Relaxed structures: LiCa2PSe

Biaxial strain was applied to LiCa2PSe in the (001) plane. Positive strain is tensile. Indices refer to the conventional cell of the ordered crystal (P4/mmm). The atoms and the rest of the lattice relaxed, so that the only stress is the imposed one.

LiCa2PSe (P4/mmm), relaxed in LDA (ABINIT):
{"group": "P4/mmm", "cell": {"a": 5.292, "c": 4.368}, "sites": [["Ca", "2e", 0, 0.5, 0.5], ["Li", "1a", 0, 0, 0], ["P", "1b", 0, 0, 0.5], ["Se", "1c", 0.5, 0.5, 0]]}

LiCa2PSe (P4/mmm), relaxed in LAK (VASP):
{"group": "P4/mmm", "cell": {"a": 5.444, "c": 4.49}, "sites": [["Ca", "2e", 0, 0.5, 0.5], ["Li", "1a", 0, 0, 0], ["P", "1b", 0, 0, 0.5], ["Se", "1c", 0.5, 0.5, 0]]}

LiCa2PSe (P4/mmm), -1.5% biaxial strain in the (001) plane, relaxed in r2SCAN (our DFT code):
{"group": "P4/mmm", "cell": {"a": 5.333, "c": 4.474}, "sites": [["Ca", "2e", 0, 0.5, 0.5], ["Li", "1a", 0, 0, 0], ["P", "1b", 0, 0, 0.5], ["Se", "1c", 0.5, 0.5, 0]]}

LiCa2PSe (P4/mmm), -1.5% biaxial strain in the (001) plane, relaxed in PBEsol (our DFT code):
{"group": "P4/mmm", "cell": {"a": 5.278, "c": 4.443}, "sites": [["Ca", "2e", 0, 0.5, 0.5], ["Li", "1a", 0, 0, 0], ["P", "1b", 0, 0, 0.5], ["Se", "1c", 0.5, 0.5, 0]]}

LiCa2PSe (P4/mmm), -1.5% biaxial strain in the (001) plane, relaxed in LDA (ABINIT):
{"group": "P4/mmm", "cell": {"a": 5.213, "c": 4.373}, "sites": [["Ca", "2e", 0, 0.5, 0.5], ["Li", "1a", 0, 0, 0], ["P", "1b", 0, 0, 0.5], ["Se", "1c", 0.5, 0.5, 0]]}

LiCa2PSe (P4/mmm), -1.5% biaxial strain in the (001) plane, relaxed in LAK (VASP):
{"group": "P4/mmm", "cell": {"a": 5.362, "c": 4.493}, "sites": [["Ca", "2e", 0, 0.5, 0.5], ["Li", "1a", 0, 0, 0], ["P", "1b", 0, 0, 0.5], ["Se", "1c", 0.5, 0.5, 0]]}

LiCa2PSe (P4/mmm), -3% biaxial strain in the (001) plane, relaxed in r2SCAN (our DFT code):
{"group": "P4/mmm", "cell": {"a": 5.251, "c": 4.48}, "sites": [["Ca", "2e", 0, 0.5, 0.5], ["Li", "1a", 0, 0, 0], ["P", "1b", 0, 0, 0.5], ["Se", "1c", 0.5, 0.5, 0]]}

LiCa2PSe (P4/mmm), -3% biaxial strain in the (001) plane, relaxed in PBEsol (our DFT code):
{"group": "P4/mmm", "cell": {"a": 5.198, "c": 4.449}, "sites": [["Ca", "2e", 0, 0.5, 0.5], ["Li", "1a", 0, 0, 0], ["P", "1b", 0, 0, 0.5], ["Se", "1c", 0.5, 0.5, 0]]}

LiCa2PSe (P4/mmm), -3% biaxial strain in the (001) plane, relaxed in LDA (ABINIT):
{"group": "P4/mmm", "cell": {"a": 5.133, "c": 4.379}, "sites": [["Ca", "2e", 0, 0.5, 0.5], ["Li", "1a", 0, 0, 0], ["P", "1b", 0, 0, 0.5], ["Se", "1c", 0.5, 0.5, 0]]}

LiCa2PSe (P4/mmm), -3% biaxial strain in the (001) plane, relaxed in LAK (VASP):
{"group": "P4/mmm", "cell": {"a": 5.28, "c": 4.502}, "sites": [["Ca", "2e", 0, 0.5, 0.5], ["Li", "1a", 0, 0, 0], ["P", "1b", 0, 0, 0.5], ["Se", "1c", 0.5, 0.5, 0]]}

LiCa2PSe (P4/mmm), -4.5% biaxial strain in the (001) plane, relaxed in r2SCAN (our DFT code):
{"group": "P4/mmm", "cell": {"a": 5.17, "c": 4.488}, "sites": [["Ca", "2e", 0, 0.5, 0.5], ["Li", "1a", 0, 0, 0], ["P", "1b", 0, 0, 0.5], ["Se", "1c", 0.5, 0.5, 0]]}

LiCa2PSe (P4/mmm), -4.5% biaxial strain in the (001) plane, relaxed in PBEsol (our DFT code):
{"group": "P4/mmm", "cell": {"a": 5.117, "c": 4.457}, "sites": [["Ca", "2e", 0, 0.5, 0.5], ["Li", "1a", 0, 0, 0], ["P", "1b", 0, 0, 0.5], ["Se", "1c", 0.5, 0.5, 0]]}

LiCa2PSe (P4/mmm), -4.5% biaxial strain in the (001) plane, relaxed in LDA (ABINIT):
{"group": "P4/mmm", "cell": {"a": 5.054, "c": 4.386}, "sites": [["Ca", "2e", 0, 0.5, 0.5], ["Li", "1a", 0, 0, 0], ["P", "1b", 0, 0, 0.5], ["Se", "1c", 0.5, 0.5, 0]]}

LiCa2PSe (P4/mmm), -4.5% biaxial strain in the (001) plane, relaxed in LAK (VASP):
{"group": "P4/mmm", "cell": {"a": 5.198, "c": 4.513}, "sites": [["Ca", "2e", 0, 0.5, 0.5], ["Li", "1a", 0, 0, 0], ["P", "1b", 0, 0, 0.5], ["Se", "1c", 0.5, 0.5, 0]]}

LiCa2PSe (P4/mmm), -4.5% biaxial strain in the (001) plane, other dimensions held, relaxed in r2SCAN (our DFT code):
{"group": "P4/mmm", "cell": {"a": 5.17, "c": 4.469}, "sites": [["Ca", "2e", 0, 0.5, 0.5], ["Li", "1a", 0, 0, 0], ["P", "1b", 0, 0, 0.5], ["Se", "1c", 0.5, 0.5, 0]]}

LiCa2PSe (P4/mmm), -4.5% biaxial strain in the (001) plane, other dimensions held, relaxed in PBEsol (our DFT code):
{"group": "P4/mmm", "cell": {"a": 5.117, "c": 4.438}, "sites": [["Ca", "2e", 0, 0.5, 0.5], ["Li", "1a", 0, 0, 0], ["P", "1b", 0, 0, 0.5], ["Se", "1c", 0.5, 0.5, 0]]}

LiCa2PSe (P4/mmm), -4.5% biaxial strain in the (001) plane, other dimensions held, relaxed in LDA (ABINIT):
{"group": "P4/mmm", "cell": {"a": 5.054, "c": 4.368}, "sites": [["Ca", "2e", 0, 0.5, 0.5], ["Li", "1a", 0, 0, 0], ["P", "1b", 0, 0, 0.5], ["Se", "1c", 0.5, 0.5, 0]]}

LiCa2PSe (P4/mmm), -4.5% biaxial strain in the (001) plane, other dimensions held, relaxed in LAK (VASP):
{"group": "P4/mmm", "cell": {"a": 5.198, "c": 4.49}, "sites": [["Ca", "2e", 0, 0.5, 0.5], ["Li", "1a", 0, 0, 0], ["P", "1b", 0, 0, 0.5], ["Se", "1c", 0.5, 0.5, 0]]}
